Relaxed structures: Mg2ZnO3

In Mg2ZnO3, a fraction x of the Mg atoms was replaced by Cd. Every composition used one cell of 12 atoms with 4 of these sites, and the atoms and the lattice relaxed.

Cd2ZnO3 (P-3m1), relaxed in PBEsol (Quantum ESPRESSO):
{"group": "P-3m1", "cell": {"a": 3.21, "c": 7.969}, "sites": [["Cd", "2d", "1/3", "2/3", 0.6768], ["O", "1b", 0, 0, 0.5], ["O", "2d", "1/3", "2/3", 0.1432], ["Zn", "1a", 0, 0, 0]]}
